Relaxed structures: Ir3Cd7

Biaxial strain was applied to Ir3Cd7 in the (111) plane. Positive strain is tensile. The atoms and the rest of the lattice relaxed, so that the only stress is the imposed one.

Ir3Cd7 (Im-3m), -0.5% biaxial strain in the (111) plane, relaxed in r2SCAN (VASP):
{"group": "R-3m", "cell": {"a": 13.286, "c": 8.23}, "sites": [["Cd", "6c", 0, 0, 0.3125], ["Cd", "18g", 0, 0.249, 0.5], ["Cd", "18h", 0.1041, 0.2081, 0.8975], ["Ir", "18h", 0.0967, 0.5484, 0.9034]]}

Ir3Cd7 (Im-3m), -0.5% biaxial strain in the (111) plane, relaxed in PBEsol (Quantum ESPRESSO):
{"group": "R-3m", "cell": {"a": 13.151, "c": 8.153}, "sites": [["Cd", "6c", 0, 0, 0.3161], ["Cd", "18g", 0, 0.2484, 0.5], ["Cd", "18h", 0.105, 0.21, 0.8966], ["Ir", "18h", 0.0973, 0.5486, 0.9024]]}

Ir3Cd7 (Im-3m), -1% biaxial strain in the (111) plane, relaxed in r2SCAN (VASP):
{"group": "R-3m", "cell": {"a": 13.219, "c": 8.285}, "sites": [["Cd", "6c", 0, 0, 0.3139], ["Cd", "18g", 0, 0.2479, 0.5], ["Cd", "18h", 0.1043, 0.2086, 0.8988], ["Ir", "18h", 0.0968, 0.5484, 0.9033]]}

Ir3Cd7 (Im-3m), -1% biaxial strain in the (111) plane, relaxed in PBEsol (Quantum ESPRESSO):
{"group": "R-3m", "cell": {"a": 13.085, "c": 8.212}, "sites": [["Cd", "6c", 0, 0, 0.3175], ["Cd", "18g", 0, 0.247, 0.5], ["Cd", "18h", 0.1052, 0.2104, 0.8981], ["Ir", "18h", 0.0973, 0.5486, 0.9022]]}

Ir3Cd7 (Im-3m), -1.5% biaxial strain in the (111) plane, relaxed in r2SCAN (VASP):
{"group": "R-3m", "cell": {"a": 13.152, "c": 8.34}, "sites": [["Cd", "6c", 0, 0, 0.3154], ["Cd", "18g", 0, 0.2468, 0.5], ["Cd", "18h", 0.1045, 0.209, 0.9], ["Ir", "18h", 0.0969, 0.5485, 0.9032]]}

Ir3Cd7 (Im-3m), -1.5% biaxial strain in the (111) plane, relaxed in PBEsol (Quantum ESPRESSO):
{"group": "R-3m", "cell": {"a": 13.019, "c": 8.268}, "sites": [["Cd", "6c", 0, 0, 0.3188], ["Cd", "18g", 0, 0.2458, 0.5], ["Cd", "18h", 0.1054, 0.2108, 0.8994], ["Ir", "18h", 0.0974, 0.5487, 0.9022]]}

Ir3Cd7 (Im-3m), -1.5% biaxial strain in the (111) plane, other dimensions held, relaxed in r2SCAN (VASP):
{"group": "R-3m", "cell": {"a": 13.152, "c": 8.177}, "sites": [["Cd", "6c", 0, 0, 0.3166], ["Cd", "18g", 0, 0.2483, 0.5], ["Cd", "18h", 0.105, 0.21, 0.897], ["Ir", "18h", 0.0974, 0.5487, 0.9024]]}

Ir3Cd7 (Im-3m), -1.5% biaxial strain in the (111) plane, other dimensions held, relaxed in PBEsol (Quantum ESPRESSO):
{"group": "R-3m", "cell": {"a": 13.019, "c": 8.094}, "sites": [["Cd", "6c", 0, 0, 0.3191], ["Cd", "18g", 0, 0.2481, 0.5], ["Cd", "18h", 0.1059, 0.2118, 0.8962], ["Ir", "18h", 0.0981, 0.549, 0.9016]]}
